Relaxed structures: Ga3Al2P3Sb2

One point defect at a time was put into Ga3Al2P3Sb2: P-on-Al antisite; P vacancy (site 1 of 2); Cu interstitial. The perfect cell has 30 atoms. Its lattice was held, and the atoms relaxed.

A neutral P-on-Al antisite in Ga3Al2P3Sb2 (Cm), 30-atom cell, relaxed in r2SCAN:
30
Lattice="-4.0549 0 -5.6966 -8.1098 0 5.6966 2.0274 10.1692 2.8483" pbc="T T T"
Al -2.132 8.338 -2.989
Ga -6.047 0.009 -2.887
Ga -2.047 3.849 -2.678
Ga -6.042 3.886 -2.627
P -2.024 1.819 -1.46
P -2.051 10.166 -1.453
P -6.046 1.863 -1.391
Sb -2.065 6.179 -1.44
Sb -6.059 6.188 -1.332
Al -8.122 1.812 -0.17
Al -4.017 1.81 -0.08
Ga -0.024 6.344 0.129
Ga -8.144 6.342 0.198
Ga -4.017 6.322 0.259
Sb -8.148 3.969 1.391
Sb -0.001 4.014 1.392
P -8.355 8.325 1.383
P -0.046 8.319 1.404
Sb -4.007 3.986 1.455
P -3.894 8.332 1.508
P -5.984 8.351 2.668
Al -1.947 8.335 2.812
Ga -6.099 3.871 2.957
P -6.104 1.867 4.235
Sb -6.065 6.221 4.243
P -6.051 10.103 4.177
P -2.001 10.165 4.328
Al -8.119 1.833 5.566
Ga -8.122 10.125 5.553
Ga -4.086 10.134 5.607

A neutral P-on-Al antisite in Ga3Al2P3Sb2 (Cm), 30-atom cell, relaxed in PBEsol:
30
Lattice="-4.0443 0 -5.6728 -8.0879 0 5.6723 2.0221 10.145 2.8364" pbc="T T T"
P -4.065 0.005 -4.277
Al -2.114 8.321 -2.958
Ga -6.028 0.006 -2.882
Ga -2.04 3.829 -2.665
Ga -6.034 3.865 -2.608
P -2.021 1.807 -1.452
P -6.035 1.847 -1.384
Sb -2.053 6.154 -1.438
Sb -6.032 6.172 -1.34
Al -8.106 1.8 -0.173
Al -4.011 1.806 -0.081
Ga -8.102 6.338 0.2
Ga -0.03 6.32 0.151
Ga -3.998 6.324 0.256
Sb -8.126 3.965 1.378
Sb -3.997 3.987 1.441
Sb -0.007 3.997 1.393
P -8.268 8.324 1.42
P -0.025 8.303 1.399
P -3.883 8.326 1.481
P -6.04 8.319 2.638
Al -1.941 8.32 2.783
Ga -6.08 3.871 2.951
P -6.091 1.858 4.203
Sb -6.062 6.21 4.244
P -6.067 10.066 4.161
P -1.994 10.14 4.308
Al -8.096 1.827 5.535
Ga -8.102 10.103 5.529
Ga -4.071 10.111 5.561

A neutral P vacancy (site 1 of 2) in Ga3Al2P3Sb2 (Cm), 30-atom cell, relaxed in r2SCAN:
29
Lattice="-4.0549 0 -5.6966 -8.1098 0 5.6966 2.0274 10.1692 2.8483" pbc="T T T"
Ga -2.003 3.874 -2.608
P -2.141 10.052 -1.599
P -6.12 1.823 -1.488
P -2.068 1.78 -1.458
Sb -5.99 6.148 -1.53
Sb -1.686 6.163 -1.168
Al -4.099 1.85 -0.159
Ga -4.099 10.147 -0.188
Al -8.142 1.809 -0.119
Ga -0.18 9.968 -0.084
Ga -8.04 6.313 0.098
Ga -3.961 6.294 0.101
Ga 0.345 6.974 0.817
P -4.131 8.3 1.34
Sb -8.104 4.002 1.401
Sb -4.102 4.016 1.425
Sb 0.071 4.147 1.386
P -8.072 8.293 1.383
Al -10.095 8.053 2.676
Al -6.097 8.315 2.741
Al -2.17 8.325 2.658
Ga -1.99 3.818 2.929
Ga -6.126 3.895 3.081
P -2.079 10.154 4.179
P -6.111 1.838 4.259
P -6.16 10.136 4.273
Sb -6.174 6.229 4.384
Al -8.147 1.846 5.574
Ga -4.114 10.152 5.575

A neutral P vacancy (site 1 of 2) in Ga3Al2P3Sb2 (Cm), 30-atom cell, relaxed in PBEsol:
29
Lattice="-4.0443 0 -5.6728 -8.0879 0 5.6723 2.0221 10.145 2.8364" pbc="T T T"
Ga -2.048 3.834 -2.62
P -2.106 10.022 -1.57
P -2.057 1.749 -1.459
P -6.094 1.801 -1.498
Sb -6.003 6.097 -1.527
Sb -1.65 6.094 -1.159
Al -4.084 1.825 -0.157
Ga -4.078 10.099 -0.194
Al -8.105 1.81 -0.129
Ga -0.139 9.914 -0.09
Ga -8.053 6.316 0.103
Ga -3.954 6.266 0.08
Ga 0.257 7.177 0.92
Sb 0.052 4.211 1.306
P -4.102 8.261 1.331
Sb -8.093 4.005 1.392
Sb -4.122 4.005 1.422
P -8.039 8.291 1.385
Al -2.089 8.253 2.581
Al -10.047 8.037 2.704
Al -6.063 8.294 2.732
Ga -1.975 3.785 2.893
Ga -6.133 3.908 3.112
P -2.045 10.084 4.136
P -6.088 1.828 4.239
P -6.119 10.121 4.253
Sb -6.261 6.247 4.431
Ga -4.073 10.122 5.53
Al -8.12 1.843 5.556

A neutral Cu interstitial in Ga3Al2P3Sb2 (Cm), 30-atom cell, relaxed in r2SCAN:
31
Lattice="-4.0549 0 -5.6966 -8.1098 0 5.6966 2.0274 10.1692 2.8483" pbc="T T T"
P -4.06 0.048 -4.314
Ga -1.98 3.814 -2.636
P -6.082 1.825 -1.432
P -2.065 1.798 -1.419
Sb -6.09 6.176 -1.423
Sb -2.04 6.219 -1.406
Al -8.102 1.762 -0.148
Al -4.073 1.796 -0.123
Ga -4.045 10.161 -0.114
Ga -8.102 6.282 0.197
Ga -4.073 6.3 0.197
Ga 0.016 6.41 0.252
Sb -8.108 3.937 1.37
Sb -4.052 3.971 1.415
P -8.116 8.291 1.428
P -4.057 8.318 1.419
Sb 0.007 4.027 1.492
P -0.002 8.389 1.458
Ga -10.161 0.006 2.722
Al -6.09 8.341 2.715
Al -2.042 8.343 2.739
Al -10.125 8.376 2.737
Ga -6.083 3.775 3.011
Ga -2.056 3.848 3.057
P -6.062 1.772 4.262
Sb -6.055 6.18 4.261
P -6.084 10.141 4.265
P -2.034 10.155 4.267
Cu -8.081 4.383 4.472
Al -8.114 1.901 5.524
Ga -4.048 10.118 5.591

A neutral Cu interstitial in Ga3Al2P3Sb2 (Cm), 30-atom cell, relaxed in PBEsol:
31
Lattice="-4.0443 0 -5.6728 -8.0879 0 5.6723 2.0221 10.145 2.8364" pbc="T T T"
P -4.052 0.056 -4.292
Ga -6.097 3.833 -2.621
Ga -1.997 3.798 -2.63
P -6.066 1.812 -1.426
P -2.06 1.789 -1.413
Sb -6.075 6.158 -1.418
Sb -2.037 6.201 -1.409
Al -8.076 1.749 -0.141
Al -4.063 1.784 -0.123
Ga -4.033 10.135 -0.119
Ga -8.077 6.265 0.211
Ga -4.062 6.291 0.199
Ga 0.018 6.41 0.241
Sb -8.083 3.924 1.377
Sb -4.038 3.963 1.402
P -8.093 8.275 1.427
P -4.045 8.306 1.413
Sb -0.005 4.034 1.468
P -0.004 8.384 1.452
Ga -10.134 0.009 2.702
Al -6.07 8.323 2.704
Al -2.038 8.326 2.726
Al -10.099 8.364 2.723
Ga -6.051 3.754 3.008
Sb -6.03 6.158 4.241
P -6.044 1.758 4.253
P -6.065 10.111 4.261
P -2.027 10.129 4.261
Cu -8.064 4.379 4.42
Al -8.093 1.899 5.497
Ga -4.036 10.09 5.568
